Relaxed structures: ZrMoS4

In ZrMoS4, one S atom in 32 (site 4 of 4) was replaced by N or Br. All runs used one cell of 48 atoms, in which the atoms and the lattice relaxed.

ZrMoS4 (P-3m1), relaxed in BEEF-vdW (VASP):
{"group": "P-3m1", "cell": {"a": 3.388, "c": 26.31}, "sites": [["Mo", "2d", "1/3", "2/3", 0.6226], ["S", "2d", "1/3", "2/3", 0.3201], ["S", "2d", "1/3", "2/3", 0.4347], ["S", "2d", "1/3", "2/3", 0.8106], ["S", "2d", "1/3", "2/3", 0.9342], ["Zr", "2d", "1/3", "2/3", 0.1275]]}

N substituting for S (site 4 of 4) in ZrMoS4 (P-3m1), 1 in 32, relaxed in r2SCAN+rVV10 (our DFT code):
{"group": "P3m1", "cell": {"a": 6.714, "c": 24.751}, "sites": [["Mo", "1a", 0, 0, 0.3783], ["Mo", "1c", "2/3", "1/3", 0.6259], ["Mo", "3d", 0.1553, 0.3107, 0.6248], ["Mo", "3d", 0.5, 0.0001, 0.3781], ["N", "1a", 0, 0, 0.6621], ["S", "1a", 0, 0, 0.0646], ["S", "1a", 0, 0, 0.1958], ["S", "1a", 0, 0, 0.5567], ["S", "1c", "2/3", "1/3", 0.3175], ["S", "1c", "2/3", "1/3", 0.4389], ["S", "1c", "2/3", "1/3", 0.8081], ["S", "1c", "2/3", "1/3", 0.9392], ["S", "3d", 0.0008, 0.5004, 0.6854], ["S", "3d", 0.0016, 0.5008, 0.5658], ["S", "3d", 0.0093, 0.5046, 0.0616], ["S", "3d", 0.1623, 0.3245, 0.936], ["S", "3d", 0.1666, 0.3332, 0.3175], ["S", "3d", 0.1669, 0.3339, 0.4388], ["S", "3d", 0.1714, 0.3428, 0.8048], ["S", "3d", 0.5041, 0.0082, 0.1927], ["Zr", "1a", 0, 0, 0.8627], ["Zr", "1c", "2/3", "1/3", 0.1199], ["Zr", "3d", 0.1666, 0.3331, 0.1304], ["Zr", "3d", 0.5001, 0.0002, 0.8741]]}

N substituting for S (site 4 of 4) in ZrMoS4 (P-3m1), 1 in 32, relaxed in rVV10 (our DFT code):
{"group": "P3m1", "cell": {"a": 6.793, "c": 24.666}, "sites": [["Mo", "1a", 0, 0, 0.3782], ["Mo", "1c", "2/3", "1/3", 0.626], ["Mo", "3d", 0.1555, 0.311, 0.6251], ["Mo", "3d", 0.5001, 0.0001, 0.3781], ["N", "1a", 0, 0, 0.6627], ["S", "1a", 0, 0, 0.0644], ["S", "1a", 0, 0, 0.1973], ["S", "1a", 0, 0, 0.5556], ["S", "1c", "2/3", "1/3", 0.3164], ["S", "1c", "2/3", "1/3", 0.44], ["S", "1c", "2/3", "1/3", 0.808], ["S", "1c", "2/3", "1/3", 0.9408], ["S", "3d", 0.0007, 0.5004, 0.6866], ["S", "3d", 0.0016, 0.5008, 0.5649], ["S", "3d", 0.0124, 0.5062, 0.0603], ["S", "3d", 0.1613, 0.3227, 0.9368], ["S", "3d", 0.1667, 0.3333, 0.3164], ["S", "3d", 0.1669, 0.3339, 0.4398], ["S", "3d", 0.1726, 0.3453, 0.8038], ["S", "3d", 0.5052, 0.0104, 0.1932], ["Zr", "1a", 0, 0, 0.8601], ["Zr", "1c", "2/3", "1/3", 0.1168], ["Zr", "3d", 0.1665, 0.3329, 0.1312], ["Zr", "3d", 0.5002, 0.0004, 0.875]]}

N substituting for S (site 4 of 4) in ZrMoS4 (P-3m1), 1 in 32, relaxed in BEEF-vdW (VASP):
{"group": "P3m1", "cell": {"a": 6.758, "c": 26.291}, "sites": [["Mo", "1a", 0, 0, 0.378], ["Mo", "1c", "2/3", "1/3", 0.6264], ["Mo", "3d", 0.1555, 0.3109, 0.6252], ["Mo", "3d", 0.5, 0, 0.3779], ["N", "1a", 0, 0, 0.6604], ["S", "1a", 0, 0, 0.0682], ["S", "1a", 0, 0, 0.1921], ["S", "1a", 0, 0, 0.5606], ["S", "1c", "2/3", "1/3", 0.3205], ["S", "1c", "2/3", "1/3", 0.4355], ["S", "1c", "2/3", "1/3", 0.8123], ["S", "1c", "2/3", "1/3", 0.9361], ["S", "3d", 0.0009, 0.5004, 0.6827], ["S", "3d", 0.0011, 0.5005, 0.5694], ["S", "3d", 0.0112, 0.5056, 0.0645], ["S", "3d", 0.1617, 0.3235, 0.9325], ["S", "3d", 0.1667, 0.3333, 0.3205], ["S", "3d", 0.1668, 0.3337, 0.4354], ["S", "3d", 0.1722, 0.3444, 0.8085], ["S", "3d", 0.5048, 0.0096, 0.1885], ["Zr", "1a", 0, 0, 0.8618], ["Zr", "1c", "2/3", "1/3", 0.118], ["Zr", "3d", 0.1665, 0.333, 0.1304], ["Zr", "3d", 0.5002, 0.0004, 0.8746]]}

Br substituting for S (site 4 of 4) in ZrMoS4 (P-3m1), 1 in 32, relaxed in r2SCAN+rVV10 (our DFT code):
{"group": "P3m1", "cell": {"a": 6.754, "c": 24.75}, "sites": [["Br", "1a", 0, 0, 0.6913], ["Mo", "1a", 0, 0, 0.3773], ["Mo", "1c", "2/3", "1/3", 0.6206], ["Mo", "3d", 0, 0.5, 0.3773], ["Mo", "3d", 0.1712, 0.3424, 0.6217], ["S", "1a", 0, 0, 0.0621], ["S", "1a", 0, 0, 0.1927], ["S", "1a", 0, 0, 0.5643], ["S", "1c", "2/3", "1/3", 0.3168], ["S", "1c", "2/3", "1/3", 0.4377], ["S", "1c", "2/3", "1/3", 0.8066], ["S", "1c", "2/3", "1/3", 0.9375], ["S", "3d", 0.0016, 0.5008, 0.1932], ["S", "3d", 0.0031, 0.5015, 0.5606], ["S", "3d", 0.1659, 0.3319, 0.8074], ["S", "3d", 0.1666, 0.3331, 0.4377], ["S", "3d", 0.1667, 0.3334, 0.3168], ["S", "3d", 0.1677, 0.3354, 0.9381], ["S", "3d", 0.5003, 0.0005, 0.6813], ["S", "3d", 0.5008, 0.0016, 0.0626], ["Zr", "1a", 0, 0, 0.8749], ["Zr", "1c", "2/3", "1/3", 0.129], ["Zr", "3d", 0.1667, 0.3333, 0.1272], ["Zr", "3d", 0.5002, 0.0003, 0.8725]]}

Br substituting for S (site 4 of 4) in ZrMoS4 (P-3m1), 1 in 32, relaxed in rVV10 (our DFT code):
{"group": "P3m1", "cell": {"a": 6.832, "c": 24.671}, "sites": [["Br", "1a", 0, 0, 0.693], ["Mo", "1a", 0, 0, 0.377], ["Mo", "1c", "2/3", "1/3", 0.6207], ["Mo", "3d", 0.0001, 0.5, 0.377], ["Mo", "3d", 0.1713, 0.3426, 0.6218], ["S", "1a", 0, 0, 0.0613], ["S", "1a", 0, 0, 0.1936], ["S", "1a", 0, 0, 0.5634], ["S", "1c", "2/3", "1/3", 0.3155], ["S", "1c", "2/3", "1/3", 0.4385], ["S", "1c", "2/3", "1/3", 0.805], ["S", "1c", "2/3", "1/3", 0.9376], ["S", "3d", 0.001, 0.5005, 0.194], ["S", "3d", 0.0029, 0.5015, 0.5595], ["S", "3d", 0.1646, 0.3291, 0.8071], ["S", "3d", 0.1666, 0.3331, 0.4385], ["S", "3d", 0.1667, 0.3334, 0.3154], ["S", "3d", 0.1694, 0.3388, 0.9394], ["S", "3d", 0.5002, 0.0003, 0.6825], ["S", "3d", 0.5006, 0.0011, 0.0616], ["Zr", "1a", 0, 0, 0.8784], ["Zr", "1c", "2/3", "1/3", 0.1284], ["Zr", "3d", 0.1667, 0.3333, 0.1272], ["Zr", "3d", 0.5002, 0.0004, 0.8718]]}

Br substituting for S (site 4 of 4) in ZrMoS4 (P-3m1), 1 in 32, relaxed in BEEF-vdW (VASP):
{"group": "P3m1", "cell": {"a": 6.801, "c": 26.273}, "sites": [["Br", "1a", 0, 0, 0.6896], ["Mo", "1a", 0, 0, 0.3772], ["Mo", "1c", "2/3", "1/3", 0.6215], ["Mo", "3d", 0.0001, 0.5, 0.3772], ["Mo", "3d", 0.1715, 0.343, 0.6227], ["S", "1a", 0, 0, 0.063], ["S", "1a", 0, 0, 0.1865], ["S", "1a", 0, 0, 0.5685], ["S", "1c", "2/3", "1/3", 0.3199], ["S", "1c", "2/3", "1/3", 0.4345], ["S", "1c", "2/3", "1/3", 0.8087], ["S", "1c", "2/3", "1/3", 0.9324], ["S", "3d", 0.0035, 0.5017, 0.5647], ["S", "3d", 0.0101, 0.5051, 0.1899], ["S", "3d", 0.1638, 0.3277, 0.811], ["S", "3d", 0.1666, 0.3332, 0.4345], ["S", "3d", 0.1666, 0.3333, 0.3199], ["S", "3d", 0.17, 0.34, 0.9345], ["S", "3d", 0.5003, 0.0005, 0.6789], ["S", "3d", 0.5045, 0.009, 0.0664], ["Zr", "1a", 0, 0, 0.8782], ["Zr", "1c", "2/3", "1/3", 0.1359], ["Zr", "3d", 0.1665, 0.333, 0.1243], ["Zr", "3d", 0.5002, 0.0003, 0.8707]]}
